Relaxed structures: Ge7Si5

In Ge7Si5, one Si atom in 15 (site 4 of 5) was replaced by P, Sb or Bi. All runs used one cell of 36 atoms, in which the atoms and the lattice relaxed.

Ge7Si5 (P3m1), relaxed in PBE (GPAW):
{"group": "P3m1", "cell": {"a": 3.967, "c": 19.671}, "sites": [["Ge", "1a", 0, 0, 0.1875], ["Ge", "1a", 0, 0, 0.3145], ["Ge", "1a", 0, 0, 0.5185], ["Ge", "1a", 0, 0, 0.6455], ["Ge", "1a", 0, 0, 0.8556], ["Ge", "1b", "1/3", "2/3", 0.1427], ["Ge", "1b", "1/3", "2/3", 0.6901], ["Si", "1a", 0, 0, 0.9803], ["Si", "1b", "1/3", "2/3", 0.0185], ["Si", "1b", "1/3", "2/3", 0.3559], ["Si", "1b", "1/3", "2/3", 0.477], ["Si", "1b", "1/3", "2/3", 0.814]]}

P substituting for Si (site 4 of 5) in Ge7Si5 (P3m1), 1 in 15, spin-polarized, relaxed in PBE (GPAW):
{"group": "P31m", "cell": {"a": 6.887, "c": 19.618}, "sites": [["Ge", "1a", 0, 0, 0.3092], ["Ge", "1a", 0, 0, 0.8583], ["Ge", "2b", "1/3", "2/3", 0.3107], ["Ge", "2b", "1/3", "2/3", 0.8566], ["Ge", "3c", 0, 0.3313, 0.8128], ["Ge", "3c", 0, 0.3316, 0.3549], ["Ge", "3c", 0, 0.3329, 0.4825], ["Ge", "3c", 0, 0.3341, 0.1445], ["Ge", "3c", 0, 0.3355, 0.6852], ["P", "1a", 0, 0, 0.6437], ["Si", "1a", 0, 0, 0.1849], ["Si", "1a", 0, 0, 0.5243], ["Si", "1a", 0, 0, 0.9828], ["Si", "2b", "1/3", "2/3", 0.1862], ["Si", "2b", "1/3", "2/3", 0.5223], ["Si", "2b", "1/3", "2/3", 0.6421], ["Si", "2b", "1/3", "2/3", 0.9814], ["Si", "3c", 0, 0.3341, 0.0195]]}

Sb substituting for Si (site 4 of 5) in Ge7Si5 (P3m1), 1 in 15, relaxed in PBE (GPAW):
{"group": "P31m", "cell": {"a": 6.928, "c": 19.746}, "sites": [["Ge", "1a", 0, 0, 0.3096], ["Ge", "1a", 0, 0, 0.857], ["Ge", "2b", "1/3", "2/3", 0.308], ["Ge", "2b", "1/3", "2/3", 0.8607], ["Ge", "3c", 0, 0.3322, 0.1444], ["Ge", "3c", 0, 0.335, 0.3521], ["Ge", "3c", 0, 0.337, 0.8165], ["Ge", "3c", 0, 0.3377, 0.4791], ["Ge", "3c", 0, 0.3628, 0.6901], ["Sb", "1a", 0, 0, 0.6446], ["Si", "1a", 0, 0, 0.1857], ["Si", "1a", 0, 0, 0.5129], ["Si", "1a", 0, 0, 0.9821], ["Si", "2b", "1/3", "2/3", 0.1843], ["Si", "2b", "1/3", "2/3", 0.5215], ["Si", "2b", "1/3", "2/3", 0.6419], ["Si", "2b", "1/3", "2/3", 0.9844], ["Si", "3c", 0, 0.3322, 0.0201]]}

Bi substituting for Si (site 4 of 5) in Ge7Si5 (P3m1), 1 in 15, spin-polarized, relaxed in PBE (GPAW):
{"group": "P31m", "cell": {"a": 6.94, "c": 19.806}, "sites": [["Bi", "1a", 0, 0, 0.6457], ["Ge", "1a", 0, 0, 0.3101], ["Ge", "1a", 0, 0, 0.8561], ["Ge", "2b", "1/3", "2/3", 0.3074], ["Ge", "2b", "1/3", "2/3", 0.8618], ["Ge", "3c", 0, 0.3317, 0.1444], ["Ge", "3c", 0, 0.3362, 0.3517], ["Ge", "3c", 0, 0.3384, 0.4784], ["Ge", "3c", 0, 0.3394, 0.8167], ["Ge", "3c", 0, 0.3742, 0.6909], ["Si", "1a", 0, 0, 0.1863], ["Si", "1a", 0, 0, 0.5098], ["Si", "1a", 0, 0, 0.9813], ["Si", "2b", "1/3", "2/3", 0.1841], ["Si", "2b", "1/3", "2/3", 0.5214], ["Si", "2b", "1/3", "2/3", 0.6418], ["Si", "2b", "1/3", "2/3", 0.9849], ["Si", "3c", 0, 0.3317, 0.0205]]}
